Relaxed structures: YAgF4

In YAgF4, one Y atom in 4 was replaced by Ca, Hf or Pb. All runs used one cell of 24 atoms, in which the atoms and the lattice relaxed.

Ca substituting for Y in YAgF4 (R-3m), 1 in 4, spin-polarized, relaxed in PBE (GPAW):
{"group": "R-3m", "cell": {"a": 7.857, "c": 19.81}, "sites": [["Ag", "3b", 0, 0, 0.5], ["Ag", "9d", 0, 0.5, 0.5], ["Ca", "3a", 0, 0, 0], ["F", "6c", 0, 0, 0.1199], ["F", "6c", 0, 0, 0.3631], ["F", "18h", 0.0011, 0.5005, 0.1113], ["F", "18h", 0.0085, 0.5042, 0.3607], ["Y", "9e", 0, 0.5, 0]]}

Hf substituting for Y in YAgF4 (R-3m), 1 in 4, relaxed in PBE (GPAW):
{"group": "R-3m", "cell": {"a": 7.89, "c": 21.081}, "sites": [["Ag", "3b", 0, 0, 0.5], ["Ag", "9d", 0, 0.5, 0.5], ["F", "6c", 0, 0, 0.0948], ["F", "6c", 0, 0, 0.3464], ["F", "18h", 0.0016, 0.5008, 0.1018], ["F", "18h", 0.016, 0.508, 0.6465], ["Hf", "3a", 0, 0, 0], ["Y", "9e", 0, 0.5, 0]]}

Pb substituting for Y in YAgF4 (R-3m), 1 in 4, spin-polarized, relaxed in PBE (GPAW):
{"group": "R-3m", "cell": {"a": 7.986, "c": 19.815}, "sites": [["Ag", "3a", 0, 0, 0], ["Ag", "9e", 0, 0.5, 0], ["F", "6c", 0, 0, 0.1353], ["F", "6c", 0, 0, 0.372], ["F", "18h", 0.0046, 0.5023, 0.611], ["F", "18h", 0.0205, 0.5102, 0.8617], ["Pb", "3b", 0, 0, 0.5], ["Y", "9d", 0, 0.5, 0.5]]}
